Relaxed structures: In4PAs3

In In4PAs3, a fraction x of the In atoms was replaced by Al. Every composition used one cell of 8 atoms with 4 of these sites, and the atoms and the lattice relaxed.

In4PAs3 (C2/m), relaxed in PBEsol (our DFT code):
{"group": "C2/m", "cell": {"a": 13.211, "b": 3.948, "c": 6.852, "beta": 100.0}, "sites": [["As", "2c", 0, 0, 0.5], ["As", "4i", 0.2483, 0.5, 0.7511], ["In", "4i", 0.1199, 0, 0.8815], ["In", "4i", 0.124, 0.5, 0.3659], ["P", "2b", 0, 0.5, 0]]}

In4PAs3 (C2/m), relaxed in BEEF-vdW (VASP):
{"group": "C2/m", "cell": {"a": 13.565, "b": 4.045, "c": 7.028, "beta": 100.0}, "sites": [["As", "2c", 0, 0, 0.5], ["As", "4i", 0.2492, 0.5, 0.752], ["In", "4i", 0.1191, 0, 0.8827], ["In", "4i", 0.1237, 0.5, 0.3639], ["P", "2b", 0, 0.5, 0]]}

In4PAs3 (C2/m), relaxed in r2SCAN+SOC (our DFT code):
{"group": "C2/m", "cell": {"a": 13.268, "b": 3.975, "c": 6.897, "beta": 100.05}, "sites": [["As", "2c", 0, 0, 0.5], ["As", "4i", 0.2492, 0.5, 0.7516], ["In", "4i", 0.1202, 0, 0.8811], ["In", "4i", 0.1242, 0.5, 0.3665], ["P", "2b", 0, 0.5, 0]]}

In4PAs3 (C2/m), relaxed in HSE06 (our DFT code):
{"group": "C2/m", "cell": {"a": 13.332, "b": 3.935, "c": 6.908, "beta": 100.4}, "sites": [["As", "2c", 0, 0, 0.5], ["As", "4i", 0.2494, 0.5, 0.7527], ["In", "4i", 0.1193, 0, 0.8818], ["In", "4i", 0.1244, 0.5, 0.3661], ["P", "2b", 0, 0.5, 0]]}

AlIn3PAs3 (Cm), relaxed in r2SCAN (our DFT code):
{"group": "Cm", "cell": {"a": 13.054, "b": 3.906, "c": 6.761, "beta": 99.84}, "sites": [["Al", "2a", 0.3774, 0, 0.6407], ["As", "2a", 0.2535, 0, 0.2645], ["As", "2a", 0.2594, 0.5, 0.737], ["As", "2a", 0.4898, 0.5, 0.5102], ["In", "2a", 0.1184, 0.5, 0.3687], ["In", "2a", 0.1262, 0, 0.8808], ["In", "2a", 0.3798, 0.5, 0.118], ["P", "2a", 0.4956, 0, 0.9801]]}

AlIn3PAs3 (Cm), relaxed in PBEsol (our DFT code):
{"group": "Cm", "cell": {"a": 13.002, "b": 3.885, "c": 6.708, "beta": 99.7}, "sites": [["Al", "2a", 0.3778, 0, 0.6397], ["As", "2a", 0.2552, 0, 0.2687], ["As", "2a", 0.2583, 0.5, 0.7347], ["As", "2a", 0.4892, 0.5, 0.5119], ["In", "2a", 0.1164, 0.5, 0.366], ["In", "2a", 0.1274, 0, 0.8817], ["In", "2a", 0.3797, 0.5, 0.1169], ["P", "2a", 0.4959, 0, 0.9804]]}

AlIn3PAs3 (Cm), relaxed in HSE06 (our DFT code):
{"group": "Cm", "cell": {"a": 13.116, "b": 3.87, "c": 6.755, "beta": 99.99}, "sites": [["Al", "2a", 0.3777, 0, 0.6418], ["As", "2a", 0.2535, 0, 0.2652], ["As", "2a", 0.259, 0.5, 0.7356], ["As", "2a", 0.4896, 0.5, 0.511], ["In", "2a", 0.117, 0.5, 0.3692], ["In", "2a", 0.1267, 0, 0.8812], ["In", "2a", 0.3807, 0.5, 0.1168], ["P", "2a", 0.4957, 0, 0.9791]]}

Al2In2PAs3 (C2/m), relaxed in r2SCAN (our DFT code):
{"group": "C2/m", "cell": {"a": 12.834, "b": 3.828, "c": 6.621, "beta": 100.04}, "sites": [["Al", "4i", 0.1153, 0.5, 0.3609], ["As", "2c", 0, 0, 0.5], ["As", "4i", 0.2434, 0, 0.2817], ["In", "4i", 0.1274, 0, 0.8817], ["P", "2b", 0, 0.5, 0]]}

Al2In2PAs3 (C2/m), relaxed in BEEF-vdW (VASP):
{"group": "C2/m", "cell": {"a": 13.064, "b": 3.87, "c": 6.697, "beta": 100.1}, "sites": [["Al", "4i", 0.112, 0.5, 0.3554], ["As", "2c", 0, 0, 0.5], ["As", "4i", 0.2416, 0, 0.2897], ["In", "4i", 0.1281, 0, 0.8842], ["P", "2b", 0, 0.5, 0]]}

Al2In2PAs3 (C2/m), relaxed in r2SCAN+SOC (our DFT code):
{"group": "C2/m", "cell": {"a": 12.814, "b": 3.832, "c": 6.621, "beta": 100.02}, "sites": [["Al", "4i", 0.1155, 0.5, 0.3608], ["As", "2c", 0, 0, 0.5], ["As", "4i", 0.2435, 0, 0.2816], ["In", "4i", 0.1274, 0, 0.8816], ["P", "2b", 0, 0.5, 0]]}

Al2In2PAs3 (C2/m), relaxed in HSE06 (our DFT code):
{"group": "C2/m", "cell": {"a": 12.902, "b": 3.791, "c": 6.606, "beta": 100.26}, "sites": [["Al", "4i", 0.113, 0.5, 0.3604], ["As", "2c", 0, 0, 0.5], ["As", "4i", 0.2439, 0, 0.2863], ["In", "4i", 0.128, 0, 0.8826], ["P", "2b", 0, 0.5, 0]]}

Al3InPAs3 (Cm), relaxed in r2SCAN (our DFT code):
{"group": "Cm", "cell": {"a": 12.571, "b": 3.745, "c": 6.504, "beta": 100.07}, "sites": [["Al", "2a", 0.1155, 0.5, 0.3609], ["Al", "2a", 0.1255, 0, 0.8843], ["Al", "2a", 0.3771, 0, 0.637], ["As", "2a", 0.0036, 0, 0.5138], ["As", "2a", 0.2414, 0, 0.2642], ["As", "2a", 0.2472, 0.5, 0.735], ["In", "2a", 0.3784, 0.5, 0.1199], ["P", "2a", 0.0112, 0.5, 0.9848]]}

Al3InPAs3 (Cm), relaxed in PBEsol (our DFT code):
{"group": "Cm", "cell": {"a": 12.517, "b": 3.734, "c": 6.472, "beta": 100.01}, "sites": [["Al", "2a", 0.1132, 0.5, 0.3586], ["Al", "2a", 0.1277, 0, 0.8862], ["Al", "2a", 0.3775, 0, 0.6374], ["As", "2a", 0.0038, 0, 0.5162], ["As", "2a", 0.2423, 0, 0.2672], ["As", "2a", 0.2455, 0.5, 0.7319], ["In", "2a", 0.3787, 0.5, 0.1184], ["P", "2a", 0.0113, 0.5, 0.9841]]}

Al3InPAs3 (Cm), relaxed in HSE06 (our DFT code):
{"group": "Cm", "cell": {"a": 12.642, "b": 3.721, "c": 6.469, "beta": 100.23}, "sites": [["Al", "2a", 0.1132, 0.5, 0.3596], ["Al", "2a", 0.1262, 0, 0.8845], ["Al", "2a", 0.3775, 0, 0.6379], ["As", "2a", 0.0035, 0, 0.5146], ["As", "2a", 0.2415, 0, 0.2659], ["As", "2a", 0.2476, 0.5, 0.7341], ["In", "2a", 0.3787, 0.5, 0.1195], ["P", "2a", 0.0117, 0.5, 0.984]]}

Al4PAs3 (C2/m), relaxed in PBEsol (our DFT code):
{"group": "C2/m", "cell": {"a": 12.249, "b": 3.655, "c": 6.355, "beta": 99.93}, "sites": [["Al", "4i", 0.1189, 0, 0.8829], ["Al", "4i", 0.1238, 0.5, 0.3638], ["As", "2c", 0, 0, 0.5], ["As", "4i", 0.2474, 0.5, 0.7511], ["P", "2b", 0, 0.5, 0]]}

Al4PAs3 (C2/m), relaxed in BEEF-vdW (VASP):
{"group": "C2/m", "cell": {"a": 12.407, "b": 3.69, "c": 6.42, "beta": 99.93}, "sites": [["Al", "4i", 0.1179, 0, 0.884], ["Al", "4i", 0.1236, 0.5, 0.3615], ["As", "2c", 0, 0, 0.5], ["As", "4i", 0.2479, 0.5, 0.752], ["P", "2b", 0, 0.5, 0]]}

Al4PAs3 (C2/m), relaxed in r2SCAN+SOC (our DFT code):
{"group": "C2/m", "cell": {"a": 12.272, "b": 3.667, "c": 6.367, "beta": 99.97}, "sites": [["Al", "4i", 0.1193, 0, 0.882], ["Al", "4i", 0.1241, 0.5, 0.3646], ["As", "2c", 0, 0, 0.5], ["As", "4i", 0.2486, 0.5, 0.7519], ["P", "2b", 0, 0.5, 0]]}

Al4PAs3 (C2/m), relaxed in HSE06 (our DFT code):
{"group": "C2/m", "cell": {"a": 12.336, "b": 3.646, "c": 6.332, "beta": 99.78}, "sites": [["Al", "4i", 0.1184, 0, 0.8817], ["Al", "4i", 0.1239, 0.5, 0.3636], ["As", "2c", 0, 0, 0.5], ["As", "4i", 0.2486, 0.5, 0.7531], ["P", "2b", 0, 0.5, 0]]}
